Relaxed structures: WMo2

Films of WMo2 with (001) faces were cut to different thicknesses. Each has the bulk's composition, and bare surfaces. Indices refer to the conventional cell of the ordered crystal (Fmmm). On the cubic axes of the simpler crystal in which Mo and W aren't told apart, (001) is of the type {110}. The in-plane lattice was held at the bulk's, and all atoms relaxed.

The (001) surface of WMo2 (Fmmm), 13.4 Å film, relaxed in PBE (Quantum ESPRESSO):
6
Lattice="2.744 0 0 -0.9157 2.5867 0 0 0 24.2107" pbc="T T F"
Mo 0 0 6.589
W 0.914 1.293 8.734
Mo 0 0 10.986
Mo 0.914 1.293 13.224
W 0 0 15.477
Mo 0.914 1.293 17.622
